Tetragonal Sc4Zr5 from first principles

The starting structure is a calculated one from the Alexandria database (agm003267266).

Our DFT code relaxed the cell in r2SCAN, with our DFT code's soft PAW datasets, plane waves to 500 eV, Gaussian smearing of 0.1 eV. That geometry also served for the hybrid HSE06 (our DFT code). A copy was also relaxed with PBEsol (our DFT code) and the machine-learned potential PET-OMAD-S.

Computing times, on virtual CPUs of a shared AMD EPYC server
Method | k-points | One run
r2SCAN (our DFT code) | 8×8×8 | 84 s on 1 CPU
r2SCAN (VASP) | 8×8×8 | not given
PBEsol (our DFT code) | 8×8×8 | 58 s on 1 CPU
r2SCAN+D3(BJ)-ATM (our DFT code) | 8×8×8 | 54 s on 1 CPU
mBEEF (VASP) | 8×8×8 | not given
HSE06 (our DFT code) | 8×8×8 | 94 s on 16 CPUs
HISS (our DFT code) | 8×8×8 | 71 s on 16 CPUs
PET-OMAD-S | n/a | under 1 s on 1 CPU
One run is the wall time to compute the 9-atom cell from scratch, at fixed geometry with those k-points, plus any analysis of its bands, orbitals and charges, which differs between methods.

HSE06 tends to make a metal's bands too wide and its moments too large, so a GGA is often nearer to measurement. The density of states is a broadened average over interpolated bands, and can be 20% or more from the value at the Fermi level itself.

The crystal is tetragonal (I4/mmm). Its primitive cell in POSCAR format:
Sc4Zr5
1.0
-4.8476 4.8476 2.281
4.8476 -4.8476 2.281
4.8476 4.8476 -2.281
Sc Zr
4 5
Direct
0 0.3255 0.3255
0 0.6745 0.6745
0.3255 0 0.3255
0.6745 0 0.6745
0 0 0
0.3363 0.3363 0.6725
0.6637 0.6637 0.3275
0.3363 0.6637 0
0.6637 0.3363 0

Property | r2SCAN | HSE06 | PBEsol | PET-OMAD-S
Formation energy (eV/atom) | 0.029 | n/a | 0.013 | 0.007
Volume per atom (Å³) | 23.82 | n/a | 22.62 | 22.67
Bulk modulus (GPa) | n/a | n/a | 75 | 65
Density of states at E_F (states/eV per atom) | 1.30 | 1.02 | 1.33 | n/a
Shear modulus (GPa) | n/a | n/a | 34 | 26
Debye temperature from elasticity (K) | n/a | n/a | 303 | 265
Highest phonon at Γ (cm⁻¹) | n/a | n/a | 212 | 191

It has no band gap in r2SCAN, and the states at the Fermi level are mainly Zr d and Sc d. It has none in HSE06 or HISS either.

At 0 K, PBEsol finds no imaginary vibration at the zone centre. In r2SCAN it is unstable against its elements.